Relaxed structures: WMoS2Se2

A uniaxial stress strained WMoS2Se2 along [1-100]. Positive strain is tensile. Indices refer to the conventional cell of the ordered crystal (P-6m2). The atoms and the rest of the lattice relaxed, so that the only stress is the imposed one.

WMoS2Se2 (P-6m2), -0.75% uniaxial strain along [1-100], relaxed in PBE+D3(BJ):
{"group": "Amm2", "cell": {"a": 12.473, "b": 3.216, "c": 5.519}, "sites": [["Mo", "2a", 0, 0, 0.3334], ["S", "4c", 0.375, 0, 0.3326], ["Se", "4c", 0.1364, 0, 0.6674], ["W", "2b", 0.5, 0, 0.6665]]}

WMoS2Se2 (P-6m2), +0.75% uniaxial strain along [1-100], relaxed in PBE+D3(BJ):
{"group": "Amm2", "cell": {"a": 12.446, "b": 3.206, "c": 5.603}, "sites": [["Mo", "2a", 0, 0, 0.6668], ["S", "4c", 0.3753, 0, 0.666], ["Se", "4c", 0.1361, 0, 0.3341], ["W", "2b", 0.5, 0, 0.3331]]}

WMoS2Se2 (P-6m2), +1.5% uniaxial strain along [1-100], relaxed in PBE+D3(BJ):
{"group": "Amm2", "cell": {"a": 12.432, "b": 3.201, "c": 5.644}, "sites": [["Mo", "2a", 0, 0, 0.6669], ["S", "4c", 0.3754, 0, 0.6653], ["Se", "4c", 0.136, 0, 0.3348], ["W", "2b", 0.5, 0, 0.3329]]}

WMoS2Se2 (P-6m2), +1.5% uniaxial strain along [1-100], other dimensions held, relaxed in PBE+D3(BJ):
{"group": "Amm2", "cell": {"a": 12.459, "b": 3.211, "c": 5.644}, "sites": [["Mo", "2a", 0, 0, 0.6669], ["S", "4c", 0.3758, 0, 0.6655], ["Se", "4c", 0.1356, 0, 0.3345], ["W", "2b", 0.5, 0, 0.333]]}
